Relaxed structures: MoVS2Te2

One point defect at a time was put into MoVS2Te2: Mo-on-V antisite; Te-on-Mo antisite; H interstitial. The perfect cell has 24 atoms. Its lattice was held, and the atoms relaxed.

A neutral Te-on-Mo antisite in MoVS2Te2 (P3m1), 24-atom cell, spin-polarized, relaxed in PBE+D3(BJ) (VASP):
{"group": "P3m1", "cell": {"a": 6.657, "c": 12.748}, "sites": [["Mo", "3d", 0.002, 0.501, 0.2266], ["S", "1a", 0, 0, 0.8854], ["S", "1c", "2/3", "1/3", 0.1154], ["S", "3d", 0.1888, 0.3776, 0.0967], ["S", "3d", 0.5003, 0.0006, 0.8839], ["Te", "1a", 0, 0, 0.1856], ["Te", "1a", 0, 0, 0.634], ["Te", "1c", "2/3", "1/3", 0.3755], ["Te", "3d", 0.1717, 0.3435, 0.3856], ["Te", "3d", 0.5003, 0.0007, 0.6336], ["V", "1c", "2/3", "1/3", 0.7814], ["V", "3d", 0.1662, 0.3325, 0.7812]]}

A neutral H interstitial in MoVS2Te2 (P3m1), 24-atom cell, spin-polarized, relaxed in PBE+D3(BJ) (VASP):
{"group": "P3m1", "cell": {"a": 6.657, "c": 12.748}, "sites": [["H", "1a", 0, 0, 0.7674], ["Mo", "1c", "2/3", "1/3", 0.2216], ["Mo", "3d", 0.1665, 0.3329, 0.2218], ["S", "1b", "1/3", "2/3", 0.107], ["S", "1c", "2/3", "1/3", 0.8793], ["S", "3d", 0.1711, 0.3423, 0.8843], ["S", "3d", "1/3", "1/6", 0.1066], ["Te", "1b", "1/3", "2/3", 0.3715], ["Te", "1c", "2/3", "1/3", 0.6351], ["Te", "3d", 0.1676, 0.3352, 0.6271], ["Te", "3d", 0.3337, 0.1669, 0.3721], ["V", "1b", "1/3", "2/3", 0.7775], ["V", "3d", 0.3205, 0.1603, 0.778]]}
